Computed properties of Hf3Cu4As2 (P-62m)

Hf3Cu4As2 was derived from Hf3Cu4Ge2 (P-62m) by replacing Ge by As.

Method
r2SCAN: meta-GGA DFT (VASP), gave the structure
LDA: plane-wave DFT (VASP), relaxed for itself
PW91+SOC: plane-wave DFT (GPAW), at the r2SCAN geometry
PET-OMAD-S: machine-learned potential, relaxed for itself

Computing times, on virtual CPUs of a shared server
Method | k-points | One run
r2SCAN (VASP) | 6×6×8 | not given
r2SCAN (GPAW) | 6×6×8 | 9.6 min on 8 CPUs
LDA (VASP) | 6×6×8 | not given
PW91+SOC (GPAW) | 6×6×8 | 2 min on 6 CPUs
LAK (VASP) | 6×6×8 | not given
PET-OMAD-S | n/a | under 1 s on 1 CPU
One run is the wall time to compute the 9-atom cell from scratch, at fixed geometry with those k-points, plus any analysis of its bands, orbitals and charges, which differs between methods.

The density of states is a broadened average over interpolated bands, and can be 20% or more from the value at the Fermi level itself.

Structure
data_Hf3Cu4As2
_symmetry_space_group_name_H-M 'P-62m'
_symmetry_Int_Tables_number 189
_cell_length_a 6.319
_cell_length_b 6.319
_cell_length_c 3.982
_cell_angle_alpha 90
_cell_angle_beta 90
_cell_angle_gamma 120
loop_
_atom_site_label
_atom_site_fract_x
_atom_site_fract_y
_atom_site_fract_z
Cu1 0 0 0.5
Cu2 0 0.2368 0
As1 0.3333 0.6667 0
Hf1 0 0.5863 0.5

Properties
Property | Method and value
Formation energy (eV/atom) | r2SCAN gives −0.524, LDA gives −0.535, PET-OMAD-S gives −0.522
Volume per atom (Å³) | r2SCAN gives 15.30, LDA gives 14.67, PET-OMAD-S gives 15.10
Bulk modulus (GPa) | PET-OMAD-S gives 143
Density of states at E_F (states/eV per atom) | r2SCAN gives 0.34, LDA gives 0.37, PW91+SOC gives 0.41

It has no band gap in r2SCAN, and the states at the Fermi level are mainly Hf d and Cu d.

Stability
At 0 K, PET-OMAD-S finds no imaginary vibration in a supercell of 72 atoms.